Cubic Sc2La from first principles

Sc2La was derived from Mg2La (Cmcm) by relaxing it anew from a structure of space group Fd-3m, then replacing Mg by Sc.

Method
VASP relaxed the cell in PBE, with PBE PAW potentials (Sc_sv, La), a 450 eV cutoff, Gaussian smearing of 0.1 eV. A copy was also relaxed with the machine-learned potential PET-OMAD-S and AM05 (Quantum ESPRESSO).

Computing times, on virtual CPUs of a shared server
Method | k-points | One run
PBE (VASP) | 7×7×7 | not given
AM05 (Quantum ESPRESSO) | 7×7×7 | 95 s on 2 CPUs
PET-OMAD-S | n/a | under 1 s on 1 CPU
One run is the wall time to compute the 6-atom cell from scratch, at fixed geometry with those k-points, plus any analysis of its bands, orbitals and charges, which differs between methods.

A machine-learned potential finds that this structure, once disturbed, distorts and gains at least 155 meV per atom. The density of states is a broadened average over interpolated bands, and can be 20% or more from the value at the Fermi level itself.

Structure
The crystal is cubic (Fd-3m). Its primitive cell in extended XYZ format, in Å:
6
Lattice="0 4.5101 4.5101 4.5101 0 4.5101 4.5101 4.5101 0" pbc="T T T"
Sc 3.383 3.383 5.638
Sc 3.383 5.638 3.383
Sc 5.638 5.638 5.638
Sc 5.638 3.383 3.383
La 2.255 2.255 2.255
La 0 0 0

Stability
At 0 K, PBE finds it unstable, with imaginary vibration at the zone centre (down to 122i cm⁻¹). In PBE it is unstable against its elements.

Properties
Property | Method and value
Formation energy (eV/atom) | PBE gives 0.269, PET-OMAD-S gives 0.303, AM05 gives 0.290
Volume per atom (Å³) | PBE gives 30.58, PET-OMAD-S gives 29.28, AM05 gives 29.33
Density of states at E_F (states/eV per atom) | PBE gives 3.68, AM05 gives 3.51
Highest phonon at Γ (cm⁻¹) | PBE gives 153, PET-OMAD-S gives 148, AM05 gives 168

It has no band gap in PBE, and the states at the Fermi level are mainly Sc d and La d.